Tetragonal W4Cu from first principles

W4Cu was derived from W4Ag (I4/m; itself made from W by substitution) by replacing Ag by Cu.

Method
The geometry is from r2SCAN (our DFT code, 500 eV cutoff) under symmetry constraints. Values from PBEsol (our DFT code) follow a separate relaxation.

Computing times, on virtual CPUs of a shared AMD EPYC server
Method | k-points | One run
r2SCAN (our DFT code) | 13×13×13 | 2.1 min on 1 CPU
PBEsol (our DFT code) | 13×13×13 | 51 s on 1 CPU
MS-PBEl (VASP) | 13×13×13 | not given
r2SCAN+SOC (our DFT code) | 13×13×13 | 2.7 min on 2 CPUs
HSE06 (our DFT code) | 11×11×11 | 1.8 min on 12 CPUs
PBEsol+DMFT (w2dynamics) | 12×12×12 | not given
One run is the wall time to compute the 5-atom cell from scratch, at fixed geometry with those k-points, plus any analysis of its bands, orbitals and charges, which differs between methods. DMFT's k-points and times are for primitive cells, which can have fewer atoms, and one run covers its bands and all the iterations of its loop.

The plasma energy is the unscreened one, from the bands' slopes on the Fermi surface, which was sampled on a fine grid of its own, and not on the k-mesh. It is not the plasmon's energy, which is shifted by transitions between bands. Among metals that have been measured, Drude fits to optical data mostly come within 10% of such values for simple and noble metals. They are up to about 40% lower for transition metals and their compounds, and lower still for strongly correlated ones. The mean over directions is a root mean square. Spin-orbit coupling can matter with W: in tests on metals with 5d elements, it lowered the plasma energy by 5% typically and 17% at most. The resistivity is only the part that phonons cause in a perfect, ordered crystal, by the Boltzmann equation with harmonic phonons and no thermal expansion. In tests, half of 74 compounds measured 1.1 to 2 times r2SCAN's value, or 1.2 to 2.1 times PBEsol's, in part from their defects. A quarter measured more, carbides often several times as much, and a few about a third less than was computed. Spin-orbit coupling is left out, and can matter with W: in tests with Ta, W, Re, Ir and Pt, leaving it out put the resistivity 4 to 36% low. The mean over directions is the inverse of the mean conductivity, and is near a polycrystal's value.

Structure
The crystal is tetragonal, I4/m (No. 87), with a = 6.923 Å, c = 3.180 Å. Its sites are Cu 2a (0, 0, 0); W 8h (0.396, 0.200, 0).

Properties
Formation energy (eV/atom): r2SCAN gives 0.332, PBEsol gives 0.308
Volume per atom (Å³): r2SCAN gives 15.24, PBEsol gives 15.03
Resistivity from phonons at 300 K (mean over directions), in μΩ cm: r2SCAN gives 33.3, PBEsol gives 33.1
Drude plasma energy (mean over directions), in eV: r2SCAN gives 4.85, PBEsol gives 4.87

It has no band gap in r2SCAN, and the states at the Fermi level are mainly W d. It has none in HSE06 either. Dynamical mean-field theory (PBEsol+DMFT in w2dynamics; U = 9.4 eV and J = 0.98 eV on Cu d) describes the paramagnet at 600 K. Such results depend on U and J. The paramagnet is a Fermi liquid. It has a mass enhancement of 1.0 and no large unscreened d moment.

Stability
At 0 K, r2SCAN finds no imaginary vibration in a supercell of 320 atoms. In r2SCAN it is unstable against its elements.